Relaxed structures: HfZrTiN3

In HfZrTiN3, every Zr atom was replaced by Cr, Mo or Ta. Each began in the structure of HfZrTiN3, and the atoms and the lattice relaxed within its symmetry.

HfMoTiN3 (Imm2), held on the lattice of HfZrTiN3, relaxed in PBE (Quantum ESPRESSO):
{"group": "Imm2", "cell": {"a": 3.169, "b": 4.48, "c": 9.497}, "sites": [["Hf", "2a", 0, 0, 0.3351], ["Mo", "2a", 0, 0, 0.0139], ["N", "2b", 0, 0.5, 0.3251], ["N", "2b", 0, 0.5, 0.6716], ["N", "2b", 0, 0.5, 0.9994], ["Ti", "2a", 0, 0, 0.6549]]}
